Relaxed structures: ZrOTe

In ZrOTe, one Te atom in 8 was replaced by Se, Sb or I. All runs used one cell of 24 atoms, in which the atoms and the lattice relaxed.

ZrOTe (P4/nmm), relaxed in r2SCAN+D3(BJ):
{"group": "P4/nmm", "origin": 2, "cell": {"a": 3.644, "c": 8.961}, "sites": [["O", "2a", 0.25, 0.75, 0], ["Te", "2c", 0.25, 0.25, 0.6813], ["Zr", "2c", 0.25, 0.25, 0.1338]]}

ZrOTe (P4/nmm), relaxed in rVV10:
{"group": "P4/nmm", "origin": 2, "cell": {"a": 3.69, "c": 9.058}, "sites": [["O", "2a", 0.25, 0.75, 0], ["Te", "2c", 0.25, 0.25, 0.6796], ["Zr", "2c", 0.25, 0.25, 0.1338]]}

Se substituting for Te in ZrOTe (P4/nmm), 1 in 8, relaxed in r2SCAN+D3(BJ):
{"group": "I4mm", "cell": {"a": 7.254, "c": 17.84}, "sites": [["O", "8d", 0, 0.2505, 0.9986], ["O", "8d", 0, 0.2506, 0.5003], ["Se", "2a", 0, 0, 0.3539], ["Te", "2a", 0, 0, 0.8395], ["Te", "4b", 0, 0.5, 0.3382], ["Te", "8c", 0.2491, 0.2491, 0.16], ["Zr", "2a", 0, 0, 0.0657], ["Zr", "2a", 0, 0, 0.5679], ["Zr", "4b", 0, 0.5, 0.0671], ["Zr", "8c", 0.2478, 0.2478, 0.4317]]}

Se substituting for Te in ZrOTe (P4/nmm), 1 in 8, relaxed in rVV10:
{"group": "I4mm", "cell": {"a": 7.347, "c": 18.03}, "sites": [["O", "8d", 0, 0.2505, 0.9985], ["O", "8d", 0, 0.2505, 0.5003], ["Se", "2a", 0, 0, 0.3526], ["Te", "2a", 0, 0, 0.8385], ["Te", "4b", 0, 0.5, 0.3373], ["Te", "8c", 0.249, 0.249, 0.161], ["Zr", "2a", 0, 0, 0.0657], ["Zr", "2a", 0, 0, 0.5681], ["Zr", "4b", 0, 0.5, 0.0671], ["Zr", "8c", 0.2478, 0.2478, 0.4317]]}

Sb substituting for Te in ZrOTe (P4/nmm), 1 in 8, relaxed in r2SCAN+D3(BJ):
{"group": "I4mm", "cell": {"a": 7.257, "c": 18.033}, "sites": [["O", "8d", 0, 0.2504, 0.0009], ["O", "8d", 0, 0.2506, 0.5], ["Sb", "2a", 0, 0, 0.3324], ["Te", "2a", 0, 0, 0.8425], ["Te", "4b", 0, 0.5, 0.3391], ["Te", "8c", 0.2492, 0.2492, 0.6594], ["Zr", "2a", 0, 0, 0.0665], ["Zr", "2a", 0, 0, 0.5673], ["Zr", "4b", 0, 0.5, 0.0677], ["Zr", "8c", 0.249, 0.249, 0.4341]]}

Sb substituting for Te in ZrOTe (P4/nmm), 1 in 8, relaxed in rVV10:
{"group": "I4mm", "cell": {"a": 7.352, "c": 18.242}, "sites": [["O", "8d", 0, 0.2504, 0.001], ["O", "8d", 0, 0.2505, 0.5], ["Sb", "2a", 0, 0, 0.3314], ["Te", "2a", 0, 0, 0.8417], ["Te", "4b", 0, 0.5, 0.3385], ["Te", "8c", 0.2491, 0.2491, 0.6602], ["Zr", "2a", 0, 0, 0.0664], ["Zr", "2a", 0, 0, 0.5672], ["Zr", "4b", 0, 0.5, 0.0677], ["Zr", "8c", 0.249, 0.249, 0.4341]]}

I substituting for Te in ZrOTe (P4/nmm), 1 in 8, spin-polarized, relaxed in r2SCAN+D3(BJ):
{"group": "I4mm", "cell": {"a": 7.316, "c": 17.941}, "sites": [["I", "2a", 0, 0, 0.3376], ["O", "8d", 0, 0.2484, 0.0016], ["O", "8d", 0, 0.2491, 0.4971], ["Te", "2a", 0, 0, 0.8414], ["Te", "4b", 0, 0.5, 0.3416], ["Te", "8c", 0.2488, 0.2488, 0.6584], ["Zr", "2a", 0, 0, 0.0694], ["Zr", "2a", 0, 0, 0.5653], ["Zr", "4b", 0, 0.5, 0.0665], ["Zr", "8c", 0.2454, 0.2454, 0.9355]]}

I substituting for Te in ZrOTe (P4/nmm), 1 in 8, spin-polarized, relaxed in rVV10:
{"group": "I4mm", "cell": {"a": 7.412, "c": 18.123}, "sites": [["I", "2a", 0, 0, 0.3366], ["O", "8d", 0, 0.2482, 0.0017], ["O", "8d", 0, 0.2493, 0.497], ["Te", "2a", 0, 0, 0.8403], ["Te", "4b", 0, 0.5, 0.3407], ["Te", "8c", 0.2486, 0.2486, 0.6593], ["Zr", "2a", 0, 0, 0.0697], ["Zr", "2a", 0, 0, 0.5651], ["Zr", "4b", 0, 0.5, 0.0665], ["Zr", "8c", 0.2452, 0.2452, 0.9355]]}
